Tetragonal Y4Ni3Pt from first principles

This crystal was modelled from Y4Rh3Pt (P4/mmm) by replacing Rh by Ni.

Method
Structure relaxed by PBEsol in the program Quantum ESPRESSO. Also run on that structure: the hybrid HSE06 (VASP). Relaxed separately: the machine-learned potential MACE-MPA-0 and r2SCAN (VASP).

Computing times, on virtual CPUs of a shared Intel Xeon server
Method | k-points | One run
PBEsol (Quantum ESPRESSO) | 8×8×6 | 3.4 min on 8 CPUs
r2SCAN (VASP) | 8×8×6 | not given
OFR2 (VASP) | 8×8×6 | not given
HSE06 (VASP) | 6×6×6 | not given
MACE-MPA-0 | n/a | under 1 s on 1 CPU
One run is the wall time to compute the 8-atom cell from scratch, at fixed geometry with those k-points, plus any analysis of its bands, orbitals and charges, which differs between methods. HSE06 (VASP) takes its exact exchange from every second k-point along each axis.

The properties listed below are for a state with no moment on Ni. HSE06 tends to make a metal's bands too wide and its moments too large, so a GGA is often nearer to measurement. The density of states is a broadened average over interpolated bands, and can be 20% or more from the value at the Fermi level itself.

Properties
Property | PBEsol | HSE06 | MACE-MPA-0 | r2SCAN
Formation energy (eV/atom) | −0.551 | n/a | −0.577 | −0.588
Volume per atom (Å³) | 19.08 | n/a | 20.13 | 19.70
Bulk modulus (GPa) | n/a | n/a | 88 | n/a
Density of states at E_F (states/eV per atom) | 0.65 | 0.41 | n/a | 0.62

It has no band gap in PBEsol, and the states at the Fermi level are mainly Y d and Ni d. It has none in HSE06 either.

Stability
At 0 K, MACE-MPA-0 finds no imaginary vibration in a supercell of 64 atoms.

Structure
The crystal is tetragonal (P4/mmm). Its primitive cell in fractional coordinates:
a, b, c = 4.753, 4.753, 6.758 Å; α, β, γ = 90°, 90°, 90°
Y 0 0.5 0.2466
Y 0 0.5 0.7534
Y 0.5 0 0.2466
Y 0.5 0 0.7534
Ni 0 0 0
Ni 0 0 0.5
Ni 0.5 0.5 0
Pt 0.5 0.5 0.5